Orthorhombic Ba2YScSe5 from first principles

This crystal was built from Ba2YInSe5 (Cmc21) by replacing In by Sc.

How was it computed?
r2SCAN: meta-GGA DFT (VASP), gave the structure
HSE06: hybrid DFT (VASP), at the r2SCAN geometry
PBEsol: plane-wave DFT (Quantum ESPRESSO), relaxed for itself

Computing times, on virtual CPUs of a shared Intel Xeon server
Method | k-points | One run
r2SCAN (VASP) | 5×5×2 | not given
PBEsol (Quantum ESPRESSO) | 5×5×2 | 3.3 min on 16 CPUs
HSE06 (VASP) | 3×3×1 | not given
One run is the wall time to compute the 18-atom cell from scratch, at fixed geometry with those k-points, plus any analysis of its bands, orbitals and charges, which differs between methods.

Where are the atoms?
data_Ba2YScSe5
_symmetry_space_group_name_H-M 'Cmc21'
_symmetry_Int_Tables_number 36
_cell_length_a 4.361
_cell_length_b 17.785
_cell_length_c 13.791
_cell_angle_alpha 90
_cell_angle_beta 90
_cell_angle_gamma 90
loop_
_atom_site_label
_atom_site_fract_x
_atom_site_fract_y
_atom_site_fract_z
Se1 0 0.3724 0.4949
Se2 0 0.2829 0.1507
Se3 0 0.6773 0.3799
Se4 0 0.4895 0.2711
Se5 0 0.0516 0.5467
Y1 0 0.2119 0.5143
Sc1 0 0.5276 0.4485
Ba1 0 0.143 0.8033
Ba2 0 0.1062 0.1836

Y has 6 Se at 2.87 to 2.93 Å; Sc has 5 Se at 2.54 to 2.83 Å.

What does the calculation predict?
Band gap (eV): r2SCAN gives 1.91, HSE06 gives 2.36, PBEsol gives 1.30
Formation energy (eV/atom): r2SCAN gives −2.233, PBEsol gives −1.932
Volume per atom (Å³): r2SCAN gives 29.71, PBEsol gives 28.37
Harmonic-mean electron mass (m_e): r2SCAN gives 0.501
Harmonic-mean hole mass (m_e): r2SCAN gives 0.50

In r2SCAN the gap is indirect; the valence edge is mainly Se p.

What is known of its stability?
At 0 K, the machine-learned potential PET-MAD-S 1.6 finds no imaginary vibration in a supercell of 72 atoms.